Relaxed structures: NbMoN

In NbMoN, every Mo atom was replaced by Ti, V or Zr. Each began in the structure of NbMoN, and the atoms and the lattice relaxed within its symmetry.

NbMoN (P4/nmm), relaxed in AM05 (VASP):
{"group": "P4/nmm", "origin": 2, "cell": {"a": 3.068, "c": 7.721}, "sites": [["Mo", "2c", 0.25, 0.25, 0.4031], ["N", "2c", 0.25, 0.25, 0.1284], ["Nb", "2c", 0.25, 0.25, 0.8389]]}

NbMoN (P4/nmm), relaxed in vdW-DF3-opt2 (Quantum ESPRESSO):
{"group": "P4/nmm", "origin": 2, "cell": {"a": 3.088, "c": 7.773}, "sites": [["Mo", "2c", 0.25, 0.25, 0.4035], ["N", "2c", 0.25, 0.25, 0.1283], ["Nb", "2c", 0.25, 0.25, 0.8379]]}

NbMoN (P4/nmm), relaxed in r2SCAN+SOC (our DFT code):
{"group": "P4/nmm", "origin": 2, "cell": {"a": 3.09, "c": 7.801}, "sites": [["Mo", "2c", 0.25, 0.25, 0.4033], ["N", "2c", 0.25, 0.25, 0.1276], ["Nb", "2c", 0.25, 0.25, 0.8358]]}

NbMoN (P4/nmm), relaxed in HSE06 (our DFT code):
{"group": "P4/nmm", "origin": 2, "cell": {"a": 3.069, "c": 7.759}, "sites": [["Mo", "2c", 0.25, 0.25, 0.4036], ["N", "2c", 0.25, 0.25, 0.1279], ["Nb", "2c", 0.25, 0.25, 0.8361]]}

NbMoN (P4/nmm), relaxed in HSE12+SOC (our DFT code):
{"group": "P4/nmm", "origin": 2, "cell": {"a": 3.065, "c": 7.752}, "sites": [["Mo", "2c", 0.25, 0.25, 0.4036], ["N", "2c", 0.25, 0.25, 0.1275], ["Nb", "2c", 0.25, 0.25, 0.8355]]}

NbTiN (P4/nmm), relaxed in vdW-DF3-opt2 (Quantum ESPRESSO):
{"group": "P4/nmm", "origin": 2, "cell": {"a": 3.12, "c": 7.941}, "sites": [["N", "2c", 0.25, 0.25, 0.1468], ["Nb", "2c", 0.25, 0.25, 0.873], ["Ti", "2c", 0.25, 0.25, 0.3994]]}

NbTiN (P4/nmm), relaxed in r2SCAN+SOC (our DFT code):
{"group": "P4/nmm", "origin": 2, "cell": {"a": 3.129, "c": 7.965}, "sites": [["N", "2c", 0.25, 0.25, 0.1478], ["Nb", "2c", 0.25, 0.25, 0.8744], ["Ti", "2c", 0.25, 0.25, 0.3986]]}

NbTiN (P4/nmm), relaxed in HSE12+SOC (our DFT code):
{"group": "P4/nmm", "origin": 2, "cell": {"a": 3.111, "c": 7.908}, "sites": [["N", "2c", 0.25, 0.25, 0.1487], ["Nb", "2c", 0.25, 0.25, 0.876], ["Ti", "2c", 0.25, 0.25, 0.3979]]}

NbVN (P4/nmm), relaxed in vdW-DF3-opt2 (Quantum ESPRESSO):
{"group": "P4/nmm", "origin": 2, "cell": {"a": 3.068, "c": 7.378}, "sites": [["N", "2c", 0.25, 0.25, 0.1396], ["Nb", "2c", 0.25, 0.25, 0.8301], ["V", "2c", 0.25, 0.25, 0.4164]]}

NbVN (P4/nmm), relaxed in r2SCAN+SOC (our DFT code):
{"group": "P4/nmm", "origin": 2, "cell": {"a": 3.067, "c": 7.425}, "sites": [["N", "2c", 0.25, 0.25, 0.1382], ["Nb", "2c", 0.25, 0.25, 0.8272], ["V", "2c", 0.25, 0.25, 0.4156]]}

NbVN (P4/nmm), relaxed in HSE06 (our DFT code):
{"group": "P4/nmm", "origin": 2, "cell": {"a": 3.052, "c": 7.348}, "sites": [["N", "2c", 0.25, 0.25, 0.1396], ["Nb", "2c", 0.25, 0.25, 0.8293], ["V", "2c", 0.25, 0.25, 0.4165]]}

NbVN (P4/nmm), relaxed in HSE12+SOC (our DFT code):
{"group": "P4/nmm", "origin": 2, "cell": {"a": 3.047, "c": 7.341}, "sites": [["N", "2c", 0.25, 0.25, 0.1393], ["Nb", "2c", 0.25, 0.25, 0.8284], ["V", "2c", 0.25, 0.25, 0.4166]]}

NbZrN (P4/nmm), relaxed in PBEsol (our DFT code):
{"group": "P4/nmm", "origin": 2, "cell": {"a": 3.092, "c": 9.098}, "sites": [["N", "2c", 0.25, 0.25, 0.1316], ["Nb", "2c", 0.25, 0.25, 0.8911], ["Zr", "2c", 0.25, 0.25, 0.3752]]}

NbZrN (P4/nmm), relaxed in AM05 (VASP):
{"group": "P4/nmm", "origin": 2, "cell": {"a": 3.086, "c": 9.098}, "sites": [["N", "2c", 0.25, 0.25, 0.1313], ["Nb", "2c", 0.25, 0.25, 0.8914], ["Zr", "2c", 0.25, 0.25, 0.3751]]}

NbZrN (P4/nmm), relaxed in vdW-DF3-opt2 (Quantum ESPRESSO):
{"group": "P4/nmm", "origin": 2, "cell": {"a": 3.108, "c": 9.138}, "sites": [["N", "2c", 0.25, 0.25, 0.132], ["Nb", "2c", 0.25, 0.25, 0.8909], ["Zr", "2c", 0.25, 0.25, 0.3759]]}

NbZrN (P4/nmm), relaxed in r2SCAN+SOC (our DFT code):
{"group": "P4/nmm", "origin": 2, "cell": {"a": 3.121, "c": 9.166}, "sites": [["N", "2c", 0.25, 0.25, 0.1328], ["Nb", "2c", 0.25, 0.25, 0.8922], ["Zr", "2c", 0.25, 0.25, 0.3763]]}

NbZrN (P4/nmm), relaxed in HSE06 (our DFT code):
{"group": "P4/nmm", "origin": 2, "cell": {"a": 3.116, "c": 9.062}, "sites": [["N", "2c", 0.25, 0.25, 0.1328], ["Nb", "2c", 0.25, 0.25, 0.8928], ["Zr", "2c", 0.25, 0.25, 0.3764]]}

NbZrN (P4/nmm), relaxed in HSE12+SOC (our DFT code):
{"group": "P4/nmm", "origin": 2, "cell": {"a": 3.119, "c": 9.026}, "sites": [["N", "2c", 0.25, 0.25, 0.1338], ["Nb", "2c", 0.25, 0.25, 0.8933], ["Zr", "2c", 0.25, 0.25, 0.3772]]}

NbZrN (P4/nmm), held on the lattice of NbMoN, relaxed in r2SCAN (our DFT code):
{"group": "P4/nmm", "origin": 2, "cell": {"a": 3.09, "c": 7.8}, "sites": [["N", "2c", 0.25, 0.25, 0.1189], ["Nb", "2c", 0.25, 0.25, 0.8513], ["Zr", "2c", 0.25, 0.25, 0.3949]]}

NbZrN (P4/nmm), held on the lattice of NbMoN, relaxed in PBEsol (our DFT code):
{"group": "P4/nmm", "origin": 2, "cell": {"a": 3.074, "c": 7.731}, "sites": [["N", "2c", 0.25, 0.25, 0.1242], ["Nb", "2c", 0.25, 0.25, 0.859], ["Zr", "2c", 0.25, 0.25, 0.3948]]}

NbZrN (P4/nmm), held on the lattice of NbMoN, relaxed in AM05 (VASP):
{"group": "P4/nmm", "origin": 2, "cell": {"a": 3.068, "c": 7.721}, "sites": [["N", "2c", 0.25, 0.25, 0.124], ["Nb", "2c", 0.25, 0.25, 0.8593], ["Zr", "2c", 0.25, 0.25, 0.3945]]}

NbZrN (P4/nmm), held on the lattice of NbMoN, relaxed in vdW-DF3-opt2 (Quantum ESPRESSO):
{"group": "P4/nmm", "origin": 2, "cell": {"a": 3.088, "c": 7.774}, "sites": [["N", "2c", 0.25, 0.25, 0.1237], ["Nb", "2c", 0.25, 0.25, 0.8583], ["Zr", "2c", 0.25, 0.25, 0.3946]]}

NbZrN (P4/nmm), held on the lattice of NbMoN, relaxed in r2SCAN+SOC (our DFT code):
{"group": "P4/nmm", "origin": 2, "cell": {"a": 3.09, "c": 7.801}, "sites": [["N", "2c", 0.25, 0.25, 0.1189], ["Nb", "2c", 0.25, 0.25, 0.8512], ["Zr", "2c", 0.25, 0.25, 0.3949]]}

NbZrN (P4/nmm), held on the lattice of NbMoN, relaxed in HSE06 (our DFT code):
{"group": "P4/nmm", "origin": 2, "cell": {"a": 3.07, "c": 7.758}, "sites": [["N", "2c", 0.25, 0.25, 0.1292], ["Nb", "2c", 0.25, 0.25, 0.8681], ["Zr", "2c", 0.25, 0.25, 0.3927]]}

NbZrN (P4/nmm), held on the lattice of NbMoN, relaxed in HSE12+SOC (our DFT code):
{"group": "P4/nmm", "origin": 2, "cell": {"a": 3.065, "c": 7.752}, "sites": [["N", "2c", 0.25, 0.25, 0.1302], ["Nb", "2c", 0.25, 0.25, 0.8697], ["Zr", "2c", 0.25, 0.25, 0.3924]]}
